Trigonal Si7C3Ge4 from first principles

The starting structure is that of Si (Fd-3m), with 2/7 of the Si replaced by Ge and 3/14 of the Si replaced by C in one ordered arrangement.

The DFT code relaxed the cell in PBEsol, with the DFT code's soft PAW datasets, plane waves to 420 eV, Gaussian smearing of 0.1 eV. That geometry also served for r2SCAN. A copy was also relaxed with the machine-learned potential PET-OMat-S.

Computing times, on virtual CPUs of a shared Intel Xeon (Granite Rapids) server
Method | k-points | One run
PBEsol | 9×9×9 | 2 min on 4 CPUs
r2SCAN | 9×9×9 | 6.2 min on 2 CPUs
PET-OMat-S | n/a | under 1 s on 1 CPU
One run is the wall time to compute the 14-atom cell from scratch, at fixed geometry with those k-points, plus any analysis of its bands, orbitals and charges, which differs between methods.

The density of states is a broadened average over interpolated bands, and can be 20% or more from the value at the Fermi level itself. The formation energy's elemental references include diamond-cubic C.

The crystal is trigonal (R3m). Its primitive cell in POSCAR format:
Si7C3Ge4
1.0
1.7798 3.0827 0
-1.7798 3.0827 0
-1.7798 1.0276 21.1124
C Si Ge
3 7 4
Direct
0.6431 0.7139 0.9292
0.937 0.1261 0.8109
0.6678 0.6645 0.0033
0.9666 0.0669 0.8997
0.5414 0.9173 0.6241
0.2227 0.5545 0.6682
0.8231 0.3539 0.4692
0.5045 0.991 0.5136
0.1029 0.7942 0.3086
0.0663 0.8674 0.199
0.2606 0.4788 0.7819
0.7857 0.4287 0.357
0.3835 0.233 0.1506
0.345 0.3101 0.0349

Property | Method and value
Formation energy (eV/atom) | PBEsol gives 0.388, PET-OMat-S gives 0.375
Bulk modulus (GPa) | PET-OMat-S gives 92
Density of states within 0.4 eV of E_F (states/eV per atom) | PBEsol gives 0.13, r2SCAN gives 0.09

At 0 K, PET-OMat-S finds no imaginary vibration in a supercell of 56 atoms. In PBEsol it is unstable against its elements.